Relaxed structures: CrSi2

Hydrostatic pressure was applied to CrSi2. The atoms and the lattice relaxed at each pressure.

CrSi2 (P6422), at 1.5 GPa, relaxed in PBE (VASP):
{"group": "P6_422", "cell": {"a": 4.393, "c": 6.346}, "sites": [["Cr", "3c", 0, 0.5, "1/3"], ["Si", "6i", 0.1662, 0.3324, 0]]}

CrSi2 (P6422), at 3 GPa, relaxed in PBE (VASP):
{"group": "P6_422", "cell": {"a": 4.382, "c": 6.332}, "sites": [["Cr", "3c", 0, 0.5, "1/3"], ["Si", "6i", 0.1662, 0.3324, 0]]}

CrSi2 (P6422), at 4.5 GPa, relaxed in PBE (VASP):
{"group": "P6_422", "cell": {"a": 4.371, "c": 6.319}, "sites": [["Cr", "3c", 0, 0.5, "1/3"], ["Si", "6i", 0.1662, 0.3324, 0]]}
